Computed properties of HfZr2SiO8 (P-42m)

HfZr2SiO8 was modelled from HfZr2TiO8 (P222; itself made from HfO2 by substitution) by replacing Ti by Si.

r2SCAN: meta-GGA DFT (our DFT code), gave the structure
HSE06: hybrid DFT (VASP), at the r2SCAN geometry
PBEsol: plane-wave DFT (our DFT code), relaxed for itself
MACE-MPA-0: machine-learned potential, relaxed for itself

Computing times, on virtual CPUs of a shared Intel Xeon server
Method | k-points | One run
r2SCAN (our DFT code) | 5×5×5 | 1.9 min on 1 CPU
PBEsol (our DFT code) | 5×5×5 | 54 s on 1 CPU
r2SCAN+D3(BJ)-ATM (our DFT code) | 5×5×5 | 51 s on 1 CPU
RS-DDH (VASP) | 3×3×3 | not given
HSE06 (VASP) | 3×3×3 | not given
MACE-MPA-0 | n/a | 1.1 s on 1 CPU
One run is the wall time to compute the 12-atom cell from scratch, at fixed geometry with those k-points, plus any analysis of its bands, orbitals and charges, which differs between methods. One run of RS-DDH (VASP) leaves out the run for its permittivity. Semilocal runs correct the energies, forces and stresses of HSE06 (VASP) for a coarse k-mesh, and a single run's time leaves them out.

The HSE06 k-mesh is coarse, which can put its gap about 0.05 eV off.

data_HfZr2SiO8
_symmetry_space_group_name_H-M 'P-42m'
_symmetry_Int_Tables_number 111
_cell_length_a 5.021
_cell_length_b 5.021
_cell_length_c 5.014
_cell_angle_alpha 90
_cell_angle_beta 90
_cell_angle_gamma 90
loop_
_atom_site_label
_atom_site_fract_x
_atom_site_fract_y
_atom_site_fract_z
O1 0.1945 0.1945 0.1966
O2 0.3075 0.3075 0.6917
Si1 0.5 0.5 0.5
Zr1 0 0.5 0
Hf1 0 0 0.5

Hf has 8 O at 2.05 to 2.39 Å; Zr has 8 O at 2.07 to 2.39 Å; Si has 4 O at 1.67 Å.

Property | r2SCAN | HSE06 | PBEsol | MACE-MPA-0
Band gap (eV) | 4.30 | 5.51 | 3.81 | n/a
Formation energy (eV/atom) | −3.541 | n/a | −3.340 | −3.391
Volume per atom (Å³) | 10.53 | n/a | 10.42 | 10.89
Mean static permittivity | 19.0 | n/a | 19.8 | n/a
Bulk modulus (GPa) | n/a | n/a | 241 | 237
Harmonic-mean electron mass (m_e) | 2.296 | 2.175 | 2.006 | n/a
Long-wavelength refractive index | 2.14 | n/a | 2.24 | n/a

In r2SCAN the gap is nearly direct; the valence edge is mainly O p; the conduction edge is mainly Zr d.

At 0 K, r2SCAN finds no imaginary vibration at the zone centre.